Relaxed structures: GeP

In a sheet of GeP, every Ge atom was replaced by Si or Pb. Each began in the structure of GeP, and the atoms and the in-plane lattice relaxed within its symmetry.

A sheet of GeP, relaxed in PBEsol (Quantum ESPRESSO):
12
Lattice="10.7189 0.0021 0 -0.6073 3.5545 0 0 0 17.9564" pbc="T T F"
P 8.021 1.37 6.508
P 4.485 2.595 7.217
P 0.846 0.145 7.265
Ge 6.748 2.982 7.636
Ge 9.901 1.692 7.861
Ge 4.407 0.753 8.676
Ge 2.072 0.354 9.281
Ge 6.689 2.972 10.095
Ge 9.842 1.682 10.321
P 5.632 0.962 10.691
P 1.386 2.066 10.74
P 8.569 3.293 11.448

A sheet of SiP, relaxed in PBEsol (Quantum ESPRESSO):
12
Lattice="10.3053 -0.0146 0 -0.5893 3.4496 0 0 0 17.7738" pbc="T T F"
P 7.704 1.316 6.514
P 0.804 0.137 7.236
P 4.291 2.508 7.186
Si 6.481 2.882 7.601
Si 9.516 1.626 7.829
Si 4.231 0.723 8.595
Si 1.996 0.341 9.179
Si 6.427 2.873 9.945
Si 9.462 1.617 10.172
P 5.423 0.926 10.538
P 1.347 2.005 10.587
P 8.239 3.183 11.26

A sheet of SiP, held on the lattice of GeP, relaxed in PBEsol (Quantum ESPRESSO):
12
Lattice="10.7173 0.0018 0 -0.6073 3.5545 0 0 0 17.9564" pbc="T T F"
P 7.986 1.364 6.683
P 0.766 0.131 7.322
P 4.516 2.601 7.349
Si 6.734 2.98 7.729
Si 9.893 1.69 7.901
Si 4.411 0.754 8.726
Si 2.067 0.353 9.23
Si 6.694 2.973 10.056
Si 9.853 1.683 10.227
P 5.711 0.976 10.634
P 1.355 2.061 10.607
P 8.602 3.299 11.273
